Relaxed structures: Mg2Fe3Ge

In Mg2Fe3Ge, every Mg atom was replaced by Al, Zn, Ag or Cd. Each began in the structure of Mg2Fe3Ge, and the atoms and the lattice relaxed within its symmetry.

Zn2Fe3Ge (R-3m), held on the lattice of Mg2Fe3Ge, spin-polarized, relaxed in PBEsol (VASP):
{"group": "R-3m", "cell": {"a": 4.936, "c": 11.809}, "sites": [["Fe", "9d", 0, 0.5, 0.5], ["Ge", "3a", 0, 0, 0], ["Zn", "6c", 0, 0, 0.3806]]}
